Relaxed structures: KNiF3

In KNiF3, one Ni atom in 6 was replaced by Cd, Au or Bi. All runs used one cell of 30 atoms, in which the atoms and the lattice relaxed.

KNiF3 (Pm-3m), spin-polarized, relaxed in PBEsol (VASP):
{"group": "Pm-3m", "cell": {"a": 3.976}, "sites": [["F", "3c", 0, 0.5, 0.5], ["K", "1a", 0, 0, 0], ["Ni", "1b", 0.5, 0.5, 0.5]]}

Cd substituting for Ni in KNiF3 (Pm-3m), 1 in 6, spin-polarized, relaxed in PBEsol (VASP):
{"group": "P-1", "cell": {"a": 5.68, "b": 5.68, "c": 12.871, "alpha": 102.74, "beta": 102.74, "gamma": 90.0}, "sites": [["Cd", "1d", 0.5, 0, 0], ["F", "2i", 0.0794, 0.5808, 0.6614], ["F", "2i", 0.0806, 0.0819, 0.6615], ["F", "2i", 0.0858, 0.5853, 0.1711], ["F", "2i", 0.1732, 0.2029, 0.9999], ["F", "2i", 0.2489, 0.7493, 0.4982], ["F", "2i", 0.297, 0.6733, 0], ["F", "2i", 0.4095, 0.9092, 0.8188], ["F", "2i", 0.4184, 0.9192, 0.3386], ["F", "2i", 0.4195, 0.4204, 0.3387], ["K", "2i", 0.0901, 0.09, 0.18], ["K", "2i", 0.25, 0.25, 0.5], ["K", "2i", 0.4098, 0.41, 0.82], ["Ni", "1c", 0, 0.5, 0], ["Ni", "2i", 0.1678, 0.6676, 0.3353], ["Ni", "2i", 0.3294, 0.8296, 0.659]]}

Au substituting for Ni in KNiF3 (Pm-3m), 1 in 6, spin-polarized, relaxed in PBEsol (VASP):
{"group": "P-1", "cell": {"a": 5.682, "b": 5.682, "c": 12.885, "alpha": 102.73, "beta": 102.74, "gamma": 90.0}, "sites": [["Au", "1f", 0.5, 0, 0.5], ["F", "2i", 0.0796, 0.5808, 0.1612], ["F", "2i", 0.0807, 0.0815, 0.1612], ["F", "2i", 0.0862, 0.586, 0.672], ["F", "2i", 0.1674, 0.2143, 0.5], ["F", "2i", 0.2489, 0.749, 0.9979], ["F", "2i", 0.2857, 0.6673, 0.4999], ["F", "2i", 0.4082, 0.908, 0.3162], ["F", "2i", 0.4186, 0.9196, 0.8388], ["F", "2i", 0.4197, 0.4203, 0.8388], ["K", "2i", 0.0894, 0.0894, 0.6787], ["K", "2i", 0.25, 0.25, 0], ["K", "2i", 0.4106, 0.4106, 0.3214], ["Ni", "1g", 0, 0.5, 0.5], ["Ni", "2i", 0.1678, 0.6677, 0.8354], ["Ni", "2i", 0.3292, 0.8292, 0.1585]]}

Bi substituting for Ni in KNiF3 (Pm-3m), 1 in 6, spin-polarized, relaxed in PBEsol (VASP):
{"group": "I4/m", "cell": {"a": 5.728, "c": 25.047}, "sites": [["Bi", "2b", 0, 0, 0.5], ["F", "4e", 0, 0, 0.0879], ["F", "4e", 0, 0, 0.2478], ["F", "4e", 0, 0, 0.41], ["F", "8h", 0.1571, 0.3103, 0], ["F", "16i", 0.2488, 0.2495, 0.3302], ["K", "4d", 0, 0.5, 0.25], ["K", "8g", 0, 0.5, 0.0986], ["Ni", "2a", 0, 0, 0], ["Ni", "4e", 0, 0, 0.1687], ["Ni", "4e", 0, 0, 0.3272]]}
